Monoclinic Ca3Pd2Sn3 from first principles

The starting structure is a calculated one from the Alexandria database (agm002260753).

We optimised the atoms and lattice with plane-wave PBEsol, keeping the symmetry. We then ran the hybrid HSE06 on the result. For comparison we relaxed it with the machine-learned potential PET-OMAD-S and r2SCAN.

Computing times, on virtual CPUs of a shared Intel Xeon server
Method | k-points | One run
PBEsol | 8×8×7 | 98 s on 2 CPUs
r2SCAN | 8×8×7 | 2.6 min on 1 CPU
HSE06 | 8×8×7 | 76 s on 16 CPUs
HSE12s | 8×8×7 | 77 s on 16 CPUs
PET-OMAD-S | n/a | under 1 s on 1 CPU
One run is the wall time to compute the 8-atom cell from scratch, at fixed geometry with those k-points, plus any analysis of its bands, orbitals and charges, which differs between methods.

HSE06 tends to make a metal's bands too wide and its moments too large, so a GGA is often nearer to measurement. The density of states is a broadened average over interpolated bands, and can be 20% or more from the value at the Fermi level itself.

Monoclinic, C2/m (No. 12), with a = 16.384 Å, b = 4.617 Å, c = 5.233 Å, β = 101.5°
Ca 2a (0, 0, 0), 4i (0.1561, 0, 0.584)
Pd 4i (0.2185, 0, 0.112)
Sn 2d (0, 1/2, 1/2), 4i (0.6374, 0, 0.083)

Property | PBEsol | HSE06 | PET-OMAD-S | r2SCAN
Formation energy (eV/atom) | −0.734 | n/a | −0.735 | −0.748
Volume per atom (Å³) | 24.24 | n/a | 24.19 | 24.98
Bulk modulus (GPa) | 51 | n/a | 51 | 51
Density of states at E_F (states/eV per atom) | 0.43 | 0.35 | n/a | 0.40
Shear modulus (GPa) | 27 | n/a | 27 | 26
Debye temperature from elasticity (K) | 244 | n/a | 246 | 243
Highest phonon at Γ (cm⁻¹) | 222 | n/a | 219 | 219

It has no band gap in PBEsol. It has none in HSE06 or HSE12s either.

At 0 K, PBEsol finds no imaginary vibration at the zone centre.